Relaxed structures from a DFT study of P on Te's site in Te (P3121)

They can include metastable forms and reference structures, such as a clean host or a free molecule. Learned potentials proposed many of the starting structures, and made any amorphous part.

A periodic cell (PTe53, charge -1), relaxed in r2SCAN+rVV10 with forces of up to 0.11 eV/Å left:
54
Lattice="-13.4167 0 0 -6.7084 -11.6192 0 -6.7084 3.8731 11.8911" pbc="T T T"
Te -14.029 -8.814 0.01
Te -9.534 -8.797 0.021
Te -16.264 -4.959 0.013
Te -7.319 -4.946 0.019
Te -9.57 -1.071 0.011
Te -5.043 -1.068 0.013
Te -18.541 -9.032 0.144
Te -13.814 -0.944 0.227
Te -16.74 -7.815 2.01
Te -12.244 -7.725 1.982
Te -7.768 -7.707 1.994
Te -14.466 -3.887 1.993
Te -5.537 -3.87 1.99
Te -10.029 -3.767 1.963
P -12.311 0.034 2.001
Te -7.778 0.01 1.982
Te -3.228 0.005 1.986
Te -11.795 -2.598 3.822
Te -13.833 0.958 3.755
Te -13.993 -6.69 3.938
Te -9.531 -6.66 3.94
Te -16.209 -2.853 3.948
Te -7.288 -2.818 3.943
Te -5.009 1.042 3.932
Te -9.514 1.06 3.927
Te -18.47 -6.748 3.965
Te -18.495 -8.858 5.943
Te -9.548 -8.772 5.943
Te -11.807 -4.788 5.894
Te -13.985 -1.078 5.938
Te -18.478 -1.037 5.947
Te -9.555 -1.03 5.94
Te -14.012 -8.788 5.955
Te -16.239 -4.935 5.966
Te -7.319 -4.916 5.955
Te -16.715 -7.766 7.937
Te -21.21 -7.727 7.933
Te -12.238 -7.681 7.925
Te -18.951 -3.857 7.934
Te -14.434 -3.866 7.942
Te -10.069 -3.856 7.939
Te -16.718 0.047 7.93
Te -12.249 -0.029 7.943
Te -7.79 0.014 7.936
Te -22.951 -6.719 9.906
Te -18.445 -6.728 9.899
Te -13.96 -6.677 9.919
Te -20.706 -2.835 9.893
Te -16.215 -2.842 9.892
Te -14.003 1.031 9.894
Te -9.526 1.017 9.911
Te -18.47 1.093 9.888
Te -11.792 -2.962 9.966
Te -18.489 -1.015 11.885

A periodic cell (PTe116, charge -1), relaxed in r2SCAN+rVV10:
117
Lattice="11.1806 11.6192 5.9455 -11.1806 11.6192 -5.9455 -6.7084 11.6192 11.8911" pbc="T T T"
P -10.052 11.624 -3.966
Te -5.066 8.806 -1.985
Te -7.308 12.668 -2.001
Te -9.536 16.498 -1.973
Te -5.055 16.525 -1.982
Te -5.057 6.738 -0.007
Te -0.593 6.703 0.014
Te -7.291 10.613 -0.017
Te -2.82 10.594 -0.002
Te -9.54 14.425 -0.008
Te -5.072 14.44 -0.015
Te -0.582 14.453 -0.007
Te -11.767 18.335 0.01
Te -7.296 18.328 0.001
Te -2.821 18.321 0
Te -0.413 22.275 0.215
Te 3.415 3.806 2.008
Te -1.039 3.881 1.981
Te 1.19 7.74 1.99
Te -3.279 7.755 1.982
Te -5.516 11.619 1.983
Te -1.045 11.622 1.983
Te 3.434 11.62 1.985
Te -12.227 15.479 1.972
Te -7.77 15.471 1.982
Te -3.292 15.478 1.971
Te 1.186 15.498 1.98
Te -1.036 19.346 1.987
Te -14.48 19.382 1.985
Te -9.995 19.376 1.995
Te -5.512 19.355 1.978
Te 3.414 19.424 1.959
Te -3.223 23.227 1.983
Te -0.417 24.202 3.746
Te 1.625 20.638 3.823
Te -2.827 4.898 3.972
Te -5.069 8.781 3.961
Te -0.589 8.778 3.974
Te 3.887 8.768 3.966
Te -7.303 12.64 3.973
Te 6.131 12.648 3.976
Te -2.824 12.658 3.968
Te 1.648 12.66 3.962
Te -9.538 16.525 3.963
Te -5.064 16.51 3.964
Te -0.594 16.544 3.956
Te 3.866 16.569 3.962
Te -11.783 20.417 3.975
Te -7.288 20.39 3.968
Te -2.82 20.371 3.964
Te -5.028 24.248 3.963
Te 1.659 10.599 5.946
Te -0.586 14.49 5.946
Te 3.875 14.495 5.937
Te 8.364 14.472 5.946
Te -11.76 18.341 5.944
Te 1.631 18.507 5.855
Te -9.524 22.222 5.932
Te -5.048 22.187 5.946
Te -0.556 22.217 5.874
Te -7.291 26.087 5.94
Te -2.802 26.06 5.928
Te -7.291 10.59 5.967
Te -2.825 10.598 5.952
Te 6.151 10.583 5.954
Te -5.069 14.447 5.956
Te -9.53 14.473 5.953
Te -7.292 18.327 5.957
Te -2.826 18.314 5.961
Te -14.014 22.189 5.964
Te -1.044 11.628 7.933
Te 3.445 11.63 7.921
Te -7.745 15.492 7.937
Te 1.192 15.533 7.911
Te 5.664 15.5 7.921
Te -5.511 19.335 7.944
Te -9.99 19.377 7.926
Te -1.041 19.361 7.926
Te 3.399 19.391 7.891
Te -12.238 23.242 7.923
Te -7.744 23.241 7.919
Te -3.256 23.216 7.916
Te 1.197 23.221 7.896
Te -9.99 27.11 7.923
Te -5.494 27.101 7.916
Te -5.515 11.627 7.963
Te -3.315 15.469 7.971
Te -2.826 12.629 9.93
Te 1.653 12.667 9.894
Te -9.533 16.536 9.906
Te -0.592 16.53 9.903
Te 3.885 16.534 9.904
Te -7.287 20.383 9.914
Te -2.822 20.36 9.923
Te 1.642 20.405 9.908
Te -9.523 24.275 9.906
Te -5.036 24.253 9.901
Te -0.576 24.255 9.898
Te -7.282 28.136 9.899
Te -2.815 28.144 9.903
Te -5.069 32.045 9.923
Te -7.274 12.636 9.981
Te -5.082 16.347 10.011
Te -0.589 14.457 11.883
Te -2.833 18.296 11.907
Te 1.644 18.333 11.893
Te 6.122 18.338 11.889
Te -5.054 22.205 11.894
Te -0.574 22.209 11.897
Te -2.815 26.086 11.891
Te -5.058 29.97 11.885
Te -5.09 14.209 12.043
Te -1.043 19.352 13.875
Te 3.424 19.361 13.879
Te 1.204 23.236 13.889
Te -1.054 27.128 13.88
Te 1.661 20.388 15.87

A periodic cell (PTe53, charge -1), relaxed in HSE06:
54
Lattice="-13.4167 0 0 -6.7084 -11.6192 0 -6.7084 3.8731 11.8911" pbc="T T T"
Te -14.008 -8.778 0.009
Te -9.517 -8.761 0.018
Te -16.252 -4.938 0.014
Te -7.305 -4.909 0.022
Te -9.544 -1.032 0.011
Te -5.024 -1.035 0.016
Te -18.528 -9.007 0.141
Te -13.817 -0.933 0.218
Te -16.777 -7.82 2.009
Te -12.277 -7.726 1.981
Te -7.803 -7.702 1.997
Te -14.508 -3.898 1.988
Te -5.568 -3.873 1.994
Te -10.062 -3.773 1.964
P -12.325 0.031 1.994
Te -7.803 0.009 1.982
Te -3.264 0.003 1.988
Te -11.791 -2.627 3.825
Te -13.83 0.944 3.757
Te -13.988 -6.724 3.938
Te -9.524 -6.684 3.945
Te -16.201 -2.885 3.949
Te -7.274 -2.847 3.947
Te -9.501 1.03 3.937
Te -5 1.016 3.934
Te -18.454 -6.781 3.971
Te -9.522 -8.746 5.935
Te -11.797 -4.747 5.888
Te -18.458 -1.005 5.946
Te -13.979 -1.046 5.93
Te -9.534 -1.011 5.948
Te -18.481 -8.83 5.958
Te -13.988 -8.754 5.957
Te -20.716 -4.884 5.958
Te -16.215 -4.907 5.971
Te -16.739 -7.772 7.937
Te -21.231 -7.729 7.928
Te -12.267 -7.672 7.926
Te -18.978 -3.859 7.932
Te -14.463 -3.867 7.938
Te -10.105 -3.858 7.936
Te -16.742 0.045 7.924
Te -12.278 -0.045 7.942
Te -7.809 0.008 7.935
Te -18.432 -6.756 9.897
Te -22.935 -6.736 9.899
Te -13.954 -6.705 9.924
Te -20.693 -2.862 9.89
Te -16.196 -2.865 9.886
Te -13.983 1 9.891
Te -9.494 0.996 9.92
Te -18.454 1.07 9.883
Te -11.783 -3.002 9.971
Te -18.471 -0.977 11.882

A periodic cell (PTe53, net moment 1 μB), relaxed in HSE06:
54
Lattice="-13.4167 0 0 -6.7084 -11.6192 0 -6.7084 3.8731 11.8911" pbc="T T T"
Te -14.01 -8.781 0.005
Te -9.522 -8.752 0.013
Te -16.253 -4.942 0.014
Te -7.311 -4.915 0.021
Te -9.533 -1.025 0.021
Te -5.027 -1.04 0.01
Te -18.528 -8.976 0.136
Te -13.85 -0.932 0.211
Te -16.772 -7.813 2.012
Te -12.285 -7.725 1.977
Te -7.801 -7.699 1.996
Te -14.506 -3.902 1.986
Te -5.577 -3.881 1.994
Te -10.054 -3.785 1.958
P -12.367 0.027 1.974
Te -7.785 0.012 1.988
Te -3.278 0.001 1.983
Te -11.78 -2.649 3.837
Te -13.816 0.946 3.773
Te -13.986 -6.714 3.941
Te -9.518 -6.68 3.943
Te -16.201 -2.889 3.947
Te -9.491 1.029 3.936
Te -5.003 1.024 3.949
Te -18.452 -6.769 3.971
Te -7.273 -2.846 3.954
Te -13.987 -8.764 5.942
Te -9.52 -8.743 5.934
Te -11.796 -4.755 5.891
Te -13.984 -1.055 5.927
Te -18.468 -1.012 5.944
Te -18.479 -8.823 5.953
Te -16.216 -4.907 5.968
Te -7.305 -4.889 5.958
Te -9.523 -1.013 5.95
Te -16.74 -7.781 7.936
Te -21.22 -7.728 7.928
Te -12.279 -7.673 7.916
Te -18.984 -3.862 7.931
Te -14.459 -3.866 7.937
Te -10.096 -3.86 7.936
Te -12.284 -0.053 7.943
Te -16.748 0.044 7.916
Te -7.8 0.006 7.938
Te -18.432 -6.752 9.9
Te -22.92 -6.732 9.9
Te -13.95 -6.69 9.931
Te -20.692 -2.858 9.892
Te -16.193 -2.86 9.883
Te -13.975 1.009 9.907
Te -9.494 0.99 9.918
Te -18.447 1.066 9.898
Te -11.779 -2.99 9.969
Te -18.472 -0.989 11.881

A periodic cell (PTe53, charge -1), relaxed in DD-RSH-CAM:
54
Lattice="-13.4167 0 0 -6.7084 -11.6192 0 -6.7084 3.8731 11.8911" pbc="T T T"
Te -14.021 -8.799 0.009
Te -9.53 -8.782 0.018
Te -16.264 -4.955 0.012
Te -7.316 -4.931 0.021
Te -9.558 -1.054 0.01
Te -5.037 -1.056 0.014
Te -18.538 -9.024 0.141
Te -13.824 -0.945 0.219
Te -16.755 -7.819 2.01
Te -12.256 -7.724 1.983
Te -7.781 -7.702 1.996
Te -14.486 -3.895 1.991
Te -5.547 -3.873 1.994
Te -10.04 -3.771 1.964
P -12.315 0.031 1.996
Te -7.784 0.011 1.983
Te -3.243 0.004 1.989
Te -11.796 -2.61 3.825
Te -13.836 0.957 3.757
Te -13.994 -6.702 3.938
Te -9.531 -6.667 3.945
Te -16.209 -2.866 3.95
Te -7.282 -2.828 3.946
Te -9.511 1.048 3.933
Te -5.008 1.036 3.934
Te -18.465 -6.761 3.97
Te -9.54 -8.764 5.941
Te -11.806 -4.774 5.893
Te -13.988 -1.067 5.935
Te -18.47 -1.025 5.946
Te -9.545 -1.027 5.945
Te -18.492 -8.85 5.955
Te -14.002 -8.774 5.956
Te -16.23 -4.928 5.97
Te -7.312 -4.905 5.957
Te -16.72 -7.772 7.938
Te -21.212 -7.728 7.929
Te -12.246 -7.678 7.926
Te -18.958 -3.857 7.933
Te -14.442 -3.865 7.94
Te -10.082 -3.858 7.937
Te -16.721 0.047 7.925
Te -12.257 -0.038 7.944
Te -7.792 0.009 7.935
Te -22.941 -6.719 9.9
Te -18.439 -6.737 9.897
Te -13.96 -6.685 9.919
Te -20.701 -2.843 9.889
Te -16.206 -2.846 9.886
Te -13.993 1.02 9.891
Te -9.508 1.012 9.916
Te -18.461 1.086 9.883
Te -11.789 -2.975 9.966
Te -18.485 -0.999 11.883

A periodic cell (PTe53, net moment 1 μB), relaxed in DD-RSH-CAM:
54
Lattice="-13.4167 0 0 -6.7084 -11.6192 0 -6.7084 3.8731 11.8911" pbc="T T T"
Te -14.024 -8.803 0.007
Te -9.535 -8.774 0.014
Te -16.265 -4.959 0.011
Te -7.323 -4.938 0.019
Te -5.042 -1.062 0.01
Te -9.544 -1.049 0.014
Te -18.542 -9.003 0.137
Te -13.856 -0.942 0.216
Te -16.755 -7.814 2.009
Te -12.264 -7.724 1.977
Te -7.778 -7.699 1.996
Te -14.483 -3.899 1.99
Te -5.556 -3.88 1.992
Te -10.036 -3.784 1.958
P -12.351 0.027 1.98
Te -7.768 0.012 1.988
Te -3.257 0.002 1.983
Te -11.786 -2.627 3.836
Te -13.827 0.962 3.768
Te -13.99 -6.692 3.943
Te -9.525 -6.664 3.945
Te -16.207 -2.868 3.947
Te -5.01 1.043 3.949
Te -9.497 1.051 3.935
Te -18.46 -6.751 3.974
Te -7.278 -2.825 3.954
Te -18.495 -8.848 5.949
Te -14.003 -8.782 5.947
Te -9.539 -8.76 5.941
Te -11.806 -4.781 5.893
Te -13.993 -1.075 5.931
Te -18.48 -1.03 5.945
Te -9.536 -1.029 5.946
Te -16.231 -4.928 5.967
Te -7.319 -4.911 5.957
Te -16.725 -7.78 7.933
Te -21.202 -7.727 7.93
Te -12.255 -7.678 7.919
Te -18.965 -3.861 7.93
Te -14.438 -3.864 7.939
Te -10.076 -3.859 7.935
Te -16.728 0.043 7.917
Te -12.262 -0.045 7.942
Te -7.782 0.007 7.938
Te -22.926 -6.715 9.901
Te -18.436 -6.733 9.903
Te -13.954 -6.669 9.928
Te -20.697 -2.838 9.895
Te -16.203 -2.841 9.883
Te -13.985 1.028 9.904
Te -9.505 1.008 9.914
Te -18.455 1.085 9.896
Te -11.783 -2.966 9.968
Te -18.486 -1.008 11.881
